Relaxed structures: Sc2Bi3SbTe9

One point defect at a time was put into Sc2Bi3SbTe9: Te vacancy (site 6 of 9); Bi vacancy (site 1 of 3); Bi vacancy (site 3 of 3). The perfect cell has 30 atoms. Its lattice was held, and the atoms relaxed.

A neutral Te vacancy (site 6 of 9) in Sc2Bi3SbTe9 (P1), 30-atom cell, relaxed in r2SCAN+D3(BJ):
29
Lattice="0 -8.5349 0 -10.4601 -2.1337 0.0072 -1.2983 2.1337 -11.0689" pbc="T T T"
Te -1.429 -6.408 -10.976
Te -7.882 -6.371 -10.273
Te -7.851 -2.144 -10.276
Sc -3.118 -0.015 -9.663
Sc -3.08 -4.247 -9.639
Bi -9.43 -8.499 -8.799
Bi -9.564 -4.306 -8.825
Te -4.53 -6.414 -8.294
Te -4.555 -2.125 -8.309
Te -1.058 0.02 -7.478
Te -1.023 -4.277 -7.436
Te -7.536 -4.269 -6.583
Te -7.47 -8.524 -6.525
Sb -2.977 -6.651 -5.887
Sb -2.906 -1.962 -5.937
Bi -9.113 -6.39 -5.165
Bi -9.104 -2.135 -5.146
Te -4.124 -4.281 -4.455
Te -0.641 -6.427 -3.582
Te -0.643 -2.098 -3.587
Te -7.019 -6.422 -2.94
Te -7.023 -2.111 -2.946
Sc -2.236 -4.262 -2.221
Sc -2.012 0.005 -2.006
Bi -8.581 -8.527 -1.486
Bi -8.502 -4.274 -1.441
Te -3.591 -2.084 -0.883
Te -3.567 -6.436 -0.844
Te -0.2 -4.257 0

A neutral Te vacancy (site 6 of 9) in Sc2Bi3SbTe9 (P1), 30-atom cell, relaxed in rVV10:
29
Lattice="-0.0005 -8.6924 -0.0002 -10.4186 -2.1738 -0.0152 -1.3168 2.1727 -11.2714" pbc="T T T"
Te -1.463 -6.53 -11.166
Te -7.79 -6.49 -10.496
Te -7.779 -2.191 -10.485
Sc -3.127 -4.32 -9.815
Sc -3.171 -0.02 -9.841
Bi -9.358 -8.65 -8.978
Bi -9.504 -4.395 -9.01
Te -4.595 -6.53 -8.473
Te -4.624 -2.164 -8.49
Te -1.063 -4.362 -7.585
Te -1.089 0.02 -7.628
Te -7.369 -8.679 -6.656
Te -7.445 -4.351 -6.725
Sb -3.029 -6.787 -5.985
Sb -2.955 -1.976 -6.031
Bi -9.048 -6.509 -5.276
Bi -9.033 -2.174 -5.262
Te -4.201 -4.358 -4.504
Te -0.687 -6.549 -3.641
Te -0.689 -2.132 -3.647
Te -6.918 -6.545 -3.022
Te -6.918 -2.15 -3.027
Sc -2.275 -4.34 -2.26
Sc -2.028 0.006 -2.022
Bi -8.505 -8.688 -1.536
Bi -8.431 -4.353 -1.495
Te -3.608 -6.556 -0.861
Te -3.633 -2.119 -0.902
Te -0.226 -4.332 -0.005

A neutral Te vacancy (site 6 of 9) in Sc2Bi3SbTe9 (P1), 30-atom cell, relaxed in r2SCAN+D3(BJ)-ATM:
29
Lattice="0 -8.5458 0 -10.5106 -2.1364 0.0116 -1.2999 2.1364 -11.0832" pbc="T T T"
Te -1.499 -2.125 -11.082
Te -1.43 -6.415 -10.988
Te -7.932 -6.376 -10.281
Te -7.9 -2.146 -10.285
Sc -3.084 -4.252 -9.652
Sc -3.12 -0.013 -9.673
Bi -9.476 -8.512 -8.809
Bi -9.615 -4.31 -8.832
Te -4.532 -6.422 -8.304
Te -4.559 -2.128 -8.322
Te -1.056 0.023 -7.49
Te -1.019 -4.281 -7.449
Te -7.589 -4.273 -6.585
Te -7.523 -8.534 -6.529
Sb -2.901 -1.984 -5.958
Sb -2.982 -6.661 -5.895
Bi -9.162 -6.397 -5.167
Bi -9.157 -2.137 -5.148
Te -4.124 -4.288 -4.464
Te -0.639 -6.434 -3.584
Te -0.64 -2.1 -3.589
Te -7.073 -6.428 -2.936
Te -7.078 -2.114 -2.942
Sc -2.236 -4.266 -2.224
Sc -2.011 0.005 -2.005
Bi -8.632 -8.537 -1.48
Bi -8.554 -4.278 -1.436
Te -3.589 -2.086 -0.884
Te -3.567 -6.443 -0.847

A neutral Bi vacancy (site 1 of 3) in Sc2Bi3SbTe9 (P1), 30-atom cell, relaxed in r2SCAN+D3(BJ):
29
Lattice="0 -8.5349 0 -10.4601 -2.1337 0.0072 -1.2983 2.1337 -11.0689" pbc="T T T"
Te -1.559 -6.391 -11.044
Te -7.829 -2.151 -10.265
Te -7.282 -6.375 -9.923
Sc -3.138 -4.241 -9.795
Sc -3.076 -0.06 -9.816
Bi -9.304 -8.482 -8.854
Bi -9.503 -4.279 -8.804
Te -4.835 -6.422 -8.492
Te -4.564 -2.133 -8.321
Te -1.123 -4.307 -7.565
Te -1.005 0.002 -7.62
Te -7.49 -8.558 -6.496
Te -7.547 -4.228 -6.549
Sb -2.786 -2.175 -6.047
Sb -2.796 -6.401 -5.615
Bi -9.004 -6.377 -5.019
Bi -9.032 -2.124 -5.002
Te -4.222 -4.216 -4.401
Te -4.184 -0.078 -4.37
Te -0.743 -6.408 -3.618
Te -0.65 -2.133 -3.564
Te -7.076 -6.457 -2.851
Te -7.137 -1.965 -2.802
Sc -2.229 -4.236 -2.154
Sc -2.23 -0.044 -2.114
Bi -8.468 -4.243 -1.518
Te -3.694 -6.388 -0.935
Te -3.707 -2.173 -0.881
Te -0.23 -4.313 -0.052

A neutral Bi vacancy (site 1 of 3) in Sc2Bi3SbTe9 (P1), 30-atom cell, relaxed in rVV10:
29
Lattice="-0.0005 -8.6924 -0.0002 -10.4186 -2.1738 -0.0152 -1.3168 2.1727 -11.2714" pbc="T T T"
Te -1.579 -6.5 -11.262
Te -7.763 -2.194 -10.483
Te -7.31 -6.491 -10.2
Sc -3.143 -4.309 -9.965
Sc -3.083 -0.061 -9.983
Bi -9.31 -8.654 -9.044
Bi -9.439 -4.362 -8.984
Te -4.837 -6.53 -8.67
Te -4.625 -2.164 -8.52
Te -1.146 -4.391 -7.695
Te -1.063 0.022 -7.735
Te -7.384 -8.719 -6.676
Te -7.426 -4.323 -6.689
Sb -2.875 -2.198 -6.12
Sb -2.854 -6.498 -5.714
Bi -8.925 -6.524 -5.16
Bi -8.945 -2.162 -5.141
Te -4.327 -4.29 -4.418
Te -4.269 -0.062 -4.414
Te -0.742 -6.521 -3.674
Te -0.667 -2.174 -3.633
Te -7.005 -6.645 -2.881
Te -7.039 -1.996 -2.854
Sc -2.24 -4.307 -2.212
Sc -2.236 -0.046 -2.169
Bi -8.403 -4.337 -1.562
Te -3.687 -6.503 -0.953
Te -3.706 -2.207 -0.896
Te -0.231 -4.388 -0.049

A neutral Bi vacancy (site 1 of 3) in Sc2Bi3SbTe9 (P1), 30-atom cell, relaxed in r2SCAN+D3(BJ)-ATM:
29
Lattice="0 -8.5458 0 -10.5106 -2.1364 0.0116 -1.2999 2.1364 -11.0832" pbc="T T T"
Te -1.567 -6.401 -11.055
Te -7.879 -2.156 -10.277
Te -7.301 -6.38 -9.921
Sc -3.147 -4.246 -9.808
Sc -3.088 -0.059 -9.83
Bi -9.329 -8.485 -8.865
Bi -9.56 -4.28 -8.808
Te -4.848 -6.431 -8.501
Te -4.567 -2.135 -8.327
Te -1.124 -4.313 -7.581
Te -0.999 0.004 -7.639
Te -7.603 -4.234 -6.552
Te -7.534 -8.569 -6.497
Sb -2.78 -2.178 -6.06
Sb -2.799 -6.41 -5.616
Bi -9.061 -6.387 -5.023
Bi -9.083 -2.127 -5.004
Te -4.219 -4.22 -4.412
Te -4.182 -0.078 -4.377
Te -0.746 -6.414 -3.62
Te -0.649 -2.136 -3.568
Te -7.135 -6.468 -2.854
Te -7.183 -1.982 -2.807
Sc -2.237 -4.242 -2.156
Sc -2.236 -0.043 -2.113
Bi -8.529 -4.252 -1.513
Te -3.7 -6.395 -0.935
Te -3.713 -2.173 -0.883
Te -0.238 -4.317 -0.05

A neutral Bi vacancy (site 3 of 3) in Sc2Bi3SbTe9 (P1), 30-atom cell, spin-polarized, relaxed in r2SCAN+D3(BJ):
29
Lattice="0 -8.5349 0 -10.4601 -2.1337 0.0072 -1.2983 2.1337 -11.0689" pbc="T T T"
Te -1.503 -6.403 -11.008
Te -1.507 -2.133 -11.035
Te -7.888 -6.504 -10.223
Te -7.895 -2.033 -10.232
Sc -3.097 -4.288 -9.663
Sc -3.095 0.024 -9.663
Bi -9.353 -4.267 -8.931
Te -4.555 -6.404 -8.266
Te -4.534 -2.132 -8.292
Te -1.087 -4.284 -7.463
Te -1.082 0.011 -7.459
Te -7.634 -8.533 -6.683
Te -7.5 -4.266 -6.572
Sb -2.685 -2.132 -6.067
Sb -2.837 -6.409 -5.91
Bi -9.07 -6.466 -5.195
Bi -9.08 -2.065 -5.211
Te -4.132 -4.235 -4.402
Te -4.116 -0.038 -4.38
Te -0.671 -6.4 -3.537
Te -0.699 -2.129 -3.536
Te -7.035 -6.411 -2.925
Te -7.039 -2.131 -2.919
Sc -2.219 -4.255 -2.139
Sc -2.195 -0.007 -2.096
Bi -8.515 -8.551 -1.373
Bi -8.514 -4.258 -1.396
Te -3.665 -6.385 -0.794
Te -3.663 -2.139 -0.783

A neutral Bi vacancy (site 3 of 3) in Sc2Bi3SbTe9 (P1), 30-atom cell, spin-polarized, relaxed in rVV10:
29
Lattice="-0.0005 -8.6924 -0.0002 -10.4186 -2.1738 -0.0152 -1.3168 2.1727 -11.2714" pbc="T T T"
Te -1.578 -6.506 -11.21
Te -1.571 -2.169 -11.233
Te -7.852 -6.713 -10.363
Te -7.813 -2.069 -10.421
Sc -3.133 -4.355 -9.818
Sc -3.132 0.029 -9.827
Bi -9.323 -4.36 -9.087
Te -4.637 -6.514 -8.455
Te -4.628 -2.162 -8.505
Te -1.08 0.041 -7.654
Te -1.091 -4.372 -7.639
Te -7.446 -8.694 -6.823
Te -7.382 -4.345 -6.719
Sb -2.724 -2.168 -6.224
Sb -2.916 -6.528 -5.993
Bi -8.992 -2.107 -5.352
Bi -8.967 -6.593 -5.327
Te -4.214 -4.313 -4.442
Te -4.217 -0.019 -4.409
Te -0.697 -6.515 -3.583
Te -0.718 -2.157 -3.593
Te -6.906 -6.539 -2.986
Te -6.937 -2.174 -2.99
Sc -2.253 -4.332 -2.21
Sc -2.223 0.001 -2.162
Bi -8.426 -8.713 -1.398
Bi -8.432 -4.347 -1.434
Te -3.717 -6.497 -0.805
Te -3.684 -2.169 -0.825

A neutral Bi vacancy (site 3 of 3) in Sc2Bi3SbTe9 (P1), 30-atom cell, spin-polarized, relaxed in r2SCAN+D3(BJ)-ATM:
29
Lattice="0 -8.5458 0 -10.5106 -2.1364 0.0116 -1.2999 2.1364 -11.0832" pbc="T T T"
Te -1.508 -6.411 -11.024
Te -1.51 -2.136 -11.05
Te -7.934 -6.505 -10.238
Te -7.942 -2.04 -10.244
Sc -3.102 -4.294 -9.676
Sc -3.1 0.024 -9.674
Bi -9.398 -4.272 -8.941
Te -4.558 -6.412 -8.276
Te -4.538 -2.136 -8.303
Te -1.092 -4.286 -7.473
Te -1.086 0.008 -7.468
Te -7.675 -8.544 -6.672
Te -7.549 -4.271 -6.575
Sb -2.691 -2.135 -6.076
Sb -2.84 -6.417 -5.92
Bi -9.121 -6.474 -5.196
Bi -9.13 -2.067 -5.21
Te -4.133 -4.24 -4.409
Te -4.117 -0.038 -4.388
Te -0.671 -6.407 -3.542
Te -0.701 -2.132 -3.541
Te -7.09 -6.419 -2.923
Te -7.091 -2.135 -2.916
Sc -2.222 -4.26 -2.143
Sc -2.198 -0.008 -2.101
Bi -8.566 -8.562 -1.369
Bi -8.565 -4.264 -1.392
Te -3.664 -6.394 -0.799
Te -3.664 -2.142 -0.784
